Computed properties of MgHg2Te3 (Cmc21)

This crystal was modelled from CdTe (P63mc) by replacing 66.7% of the Cd by Hg in an ordered pattern, then replacing Cd by Mg.

Method
The geometry is from r2SCAN (VASP, 450 eV cutoff) under symmetry constraints. Single-point runs followed with the hybrid HSE06 (VASP). Values from PBEsol (VASP) follow a separate relaxation.

Computing times, on virtual CPUs of a shared AMD EPYC server
Method | k-points | One run
r2SCAN (VASP) | 4×4×4 | not given
r2SCAN (GPAW) | 4×4×4 | 17 min on 8 CPUs
PBEsol (VASP) | 4×4×4 | not given
OFR2 (VASP) | 4×4×4 | not given
r2SCANh (VASP) | 2×2×2 | not given
HSE06 (VASP) | 2×2×2 | not given
One run is the wall time to compute the 12-atom cell from scratch, at fixed geometry with those k-points, plus any analysis of its bands, orbitals and charges, which differs between methods.

Spin-orbit coupling is left out of the properties listed below, though the crystal holds Hg and Te.

Structure
data_MgHg2Te3
_symmetry_space_group_name_H-M 'Cmc21'
_symmetry_Int_Tables_number 36
_cell_length_a 13.83
_cell_length_b 7.99
_cell_length_c 7.589
_cell_angle_alpha 90
_cell_angle_beta 90
_cell_angle_gamma 90
loop_
_atom_site_label
_atom_site_fract_x
_atom_site_fract_y
_atom_site_fract_z
Hg1 0.1667 0.3312 0.4997
Mg1 0 0.1655 0.999
Te1 0.1641 0.3324 0.124
Te2 0 0.1609 0.6308

Properties
Band gap (eV): r2SCAN gives 0.71, HSE06 gives 1.07, PBEsol gives 0.31
Formation energy (eV/atom): r2SCAN gives −0.466, PBEsol gives −0.353
Volume per atom (Å³): r2SCAN gives 34.95, PBEsol gives 34.20
Harmonic-mean electron mass (m_e): r2SCAN gives 0.072, PBEsol gives 0.035
Harmonic-mean hole mass (m_e): r2SCAN gives 0.19, PBEsol gives 0.11

In r2SCAN the gap is direct; the valence edge is mainly Te p; the conduction edge is mainly Hg s and Te s. In GPAW, r2SCAN gives a band gap of 0.81 eV.

Stability
At 0 K, the machine-learned potential PET-MAD-S 1.6+D3(BJ) finds no imaginary vibration at the zone centre.